Crystal record: Fe8B3C (P422)

This crystal was modelled from Co2B (I4/mcm) by replacing 25% of the B by C in an ordered pattern, then replacing Co by Fe.

Method
The geometry is from PBEsol (420 eV cutoff) under symmetry constraints. Values from the hybrid HISS, the machine-learned potential SevenNet-l3i5 and r2SCAN follow a separate relaxation.

Computing times, on virtual CPUs of a shared AMD EPYC server
Method | k-points | One run
PBEsol | 7×6×6 | 89 s on 1 CPU
r2SCAN | 7×6×6 | 86 s on 1 CPU
HISS | 7×6×6 | 2.8 min on 12 CPUs
SevenNet-l3i5 | n/a | under 1 s on 1 CPU
One run is the wall time to compute the 12-atom cell from scratch, at fixed geometry with those k-points, plus any analysis of its bands, orbitals and charges, which differs between methods.

The formation energy's elemental references include diamond-cubic C. HISS tends to make a metal's bands too wide and its moments too large, so a GGA is often nearer to measurement. HISS is a doubly range-separated hybrid on PBE, with exact exchange only at middle range. The density of states is a broadened average over interpolated bands, and can be 20% or more from the value at the Fermi level itself. Bulk Fe8B3C was computed with parallel spins. At its relaxed geometry under PBEsol, the lower of two antiparallel starts ends about 55 meV per magnetic atom higher, and no other order was tried.

Properties
Property | PBEsol | HISS | SevenNet-l3i5 | r2SCAN
Formation energy (eV/atom) | −0.230 | n/a | −0.248 | n/a
Spin moment per atom (μB) | 1.11 | 1.88 | n/a | 1.53
Volume per atom (Å³) | 8.54 | n/a | 8.93 | n/a
Bulk modulus (GPa) | 255 | n/a | 248 | n/a
Density of states within 0.4 eV of E_F (states/eV per atom) | 0.87 | 0.21 | n/a | 0.47
Shear modulus (GPa) | 145 | n/a | 101 | n/a

It has no band gap in PBEsol, and the states at the Fermi level are mainly Fe d. It has none in HISS either.

Stability
At 0 K, PBEsol finds it unstable, with imaginary vibration at the zone centre (down to 134i cm⁻¹).

Structure
data_Fe8B3C
_symmetry_space_group_name_H-M 'P422'
_symmetry_Int_Tables_number 89
_cell_length_a 4.946
_cell_length_b 4.946
_cell_length_c 4.188
_cell_angle_alpha 90
_cell_angle_beta 90
_cell_angle_gamma 90
loop_
_atom_site_label
_atom_site_fract_x
_atom_site_fract_y
_atom_site_fract_z
C1 0 0 0.5
B1 0.5 0.5 0
B2 0 0 0
B3 0.5 0.5 0.5
Fe1 0.3301 0.1646 0.2523